Computed properties of Y4GePTe2 (P2/m)

This crystal was built from La4GePTe2 (P2/m) by replacing La by Y.

The DFT code relaxed the cell in r2SCAN, with the DFT code's soft PAW datasets, plane waves to 500 eV, Gaussian smearing of 0.1 eV. A copy was also relaxed with the hybrid HSE06, PBEsol and the machine-learned potential PET-OMat-S.

Computing times, on virtual CPUs of a shared Intel Xeon server
Method | k-points | One run
r2SCAN | 5×8×5 | 2.1 min on 1 CPU
PBEsol | 5×8×5 | 78 s on 1 CPU
HSE06 | 4×7×4 | 95 s on 4 CPUs
PET-OMat-S | n/a | under 1 s on 1 CPU
One run is the wall time to compute the 8-atom cell from scratch, at fixed geometry with those k-points, plus any analysis of its bands, orbitals and charges, which differs between methods.

The formation energy's elemental references include orthorhombic P. HSE06 tends to make a metal's bands too wide and its moments too large, so a GGA is often nearer to measurement. The density of states is a broadened average over interpolated bands, and can be 20% or more from the value at the Fermi level itself.

Property | r2SCAN | HSE06 | PBEsol | PET-OMat-S
Formation energy (eV/atom) | −1.638 | −1.622 | −1.452 | −1.420
Volume per atom (Å³) | 26.82 | 26.55 | 25.71 | 26.80
Bulk modulus (GPa) | n/a | 71 | n/a | 65
Density of states within 0.4 eV of E_F (states/eV per atom) | 0.27 | 0.25 | 0.28 | n/a
Shear modulus (GPa) | n/a | 47 | n/a | 40
Debye temperature from elasticity (K) | n/a | 320 | n/a | 298

It has no band gap in r2SCAN, and the states at the Fermi level are mainly Y d. It has none in HSE06 either.

At 0 K, r2SCAN finds no imaginary vibration at the zone centre.

The crystal is monoclinic (P2/m). Its primitive cell in POSCAR format:
Y4GePTe2
1.0
7.2556 0 0.0001
0 4.1923 0
-2.4222 0 7.0533
P Ge Te Y
1 1 2 4
Direct
0.5 0.5 0
0 0 0
0 0.5 0.5
0.5 0 0.5
0.2626 0 0.7854
0.7374 0 0.2146
0.24 0.5 0.2174
0.76 0.5 0.7826